Crystal record: Rb2MgHgF6 (Fm-3m)

The starting structure is a calculated one from the Alexandria database (agm004484856).

How was it computed?
The geometry is from r2SCAN (VASP, 520 eV cutoff) under symmetry constraints. Single-point runs followed with the hybrid HSE06 (Quantum ESPRESSO). Values from PBEsol (VASP) and the machine-learned potential PET-MAD-S 1.6 follow a separate relaxation.

Computing times, on virtual CPUs of a shared Intel Xeon server
Method | k-points | One run
r2SCAN (VASP) | 5×5×5 | not given
PBEsol (VASP) | 5×5×5 | not given
SCAN (GPAW) | 5×5×5 | 3.1 min on 2 CPUs
mBEEF (VASP) | 5×5×5 | not given
DSH (VASP) | 3×3×3 | not given
HSE06 (Quantum ESPRESSO) | 3×3×3 | not given
HSE06+BSE (VASP) | 4×4×4 | not given
PET-MAD-S 1.6 | n/a | under 1 s on 1 CPU
One run is the wall time to compute the 10-atom cell from scratch, at fixed geometry with those k-points, plus any analysis of its bands, orbitals and charges, which differs between methods. One run of DSH (VASP) leaves out the run for its permittivity. The time of a method with +BSE in its name includes its semilocal bands and screening, but not the run whose gap it borrows.

Spin-orbit coupling is left out of the properties listed below, though the crystal holds Hg.

Where are the atoms?
The crystal is cubic, Fm-3m (No. 225), with a = 8.563 Å. Its sites are F 24e (0, 0, 0.232); Mg 4a (0, 0, 0); Rb 8c (1/4, 1/4, 1/4); Hg 4b (0, 0, 1/2). Mg has 6 F at 1.98 Å; Hg has 6 F at 2.30 Å.

What is known of its stability?
At 0 K, r2SCAN finds no imaginary vibration at the zone centre.

What does the calculation predict?
Band gap (eV): r2SCAN gives 3.73, HSE06 gives 4.93, PBEsol gives 3.02
Formation energy (eV/atom): r2SCAN gives −2.882, PBEsol gives −2.634, PET-MAD-S 1.6 gives −2.886
Volume per atom (Å³): r2SCAN gives 15.70, PBEsol gives 15.71, PET-MAD-S 1.6 gives 15.74
Mean static permittivity: PBEsol gives 9.8
Bulk modulus (GPa): PBEsol gives 65, PET-MAD-S 1.6 gives 66
Harmonic-mean electron mass (m_e): r2SCAN gives 0.623, PBEsol gives 0.557
Mean electronic permittivity: PBEsol gives 2.47
Shear modulus (GPa): PBEsol gives 25, PET-MAD-S 1.6 gives 24
Debye temperature from elasticity (K): PBEsol gives 285, PET-MAD-S 1.6 gives 281

In r2SCAN the gap is direct; the valence edge is mainly F p and Hg d. The hybrid DSH in the program VASP disagrees on the band gap, giving 8.31 eV. Excitons were added by the Bethe-Salpeter equation (HSE06+BSE, in VASP), on PBEsol bands moved rigidly to the gap of HSE06. In tests, such excitons' binding energies lay up to 35% above those of published calculations. The ions are held still. In a polar crystal their screening weakens the real binding, at times severalfold if it is well under 1 eV. The equation's k-mesh and limited bands can put its refractive index 5% off, or 10% near the absorption edge. HSE06's gap is often 1 to 3 eV too narrow in a wide-gap crystal, and about 1 eV in a thin film, which puts the excitons too low by as much, and an index up to 15% too high. In HSE06+BSE, the lowest direct exciton's binding energy is 1.72 eV and the mean refractive index at 589 nm is 1.64. The binding energy counts from the smallest direct gap, and that exciton is dark or weak.